Computed properties of Ge2N2S (I4/mmm)

Ge2N2S was derived from Hf2N2O (C2/m) by replacing O by S, then replacing Hf by Ge.

r2SCAN: meta-GGA DFT (our DFT code), gave the structure
PBEsol: plane-wave DFT (our DFT code), relaxed for itself
PET-OMAD-S: machine-learned potential, relaxed for itself
HSE06: hybrid DFT (our DFT code), relaxed for itself

Computing times, on virtual CPUs of a shared AMD EPYC server
Method | k-points | One run
r2SCAN (our DFT code) | 10×10×10 | 27 s on 1 CPU
r2SCAN (VASP) | 10×10×10 | not given
PBEsol (our DFT code) | 10×10×10 | 22 s on 1 CPU
r2SCAN+SOC (our DFT code) | 10×10×10 | 57 s on 1 CPU
HSE06 (our DFT code) | 10×10×10 | 40 s on 8 CPUs
PET-OMAD-S | n/a | under 1 s on 1 CPU
One run is the wall time to compute the 5-atom cell from scratch, at fixed geometry with those k-points, plus any analysis of its bands, orbitals and charges, which differs between methods.

A machine-learned potential finds that this structure, once disturbed, distorts and gains at least 350 meV per atom. The formation energy's elemental references include the S8 molecule. The density of states is a broadened average over interpolated bands, and can be 20% or more from the value at the Fermi level itself.

The crystal is tetragonal, I4/mmm (No. 139), with a = 3.677 Å, c = 11.558 Å. Its sites are N 4d (0, 1/2, 1/4); S 2a (0, 0, 0); Ge 4e (0, 0, 0.1875).

Formation energy (eV/atom): r2SCAN gives 0.257, PBEsol gives 0.230, PET-OMAD-S gives 0.151, HSE06 gives 0.329
Volume per atom (Å³): r2SCAN gives 15.62, PBEsol gives 15.81, PET-OMAD-S gives 15.68, HSE06 gives 15.49
Density of states at E_F (states/eV per atom): r2SCAN gives 0.30, PBEsol gives 0.39
Highest phonon at Γ (cm⁻¹): r2SCAN gives 686, PBEsol gives 676, PET-OMAD-S gives 704, HSE06 gives 703

It has no band gap in r2SCAN, and the states at the Fermi level are mainly S p.

At 0 K, r2SCAN finds it unstable, with imaginary vibration at the zone centre (down to 208i cm⁻¹). In r2SCAN it is unstable against its elements.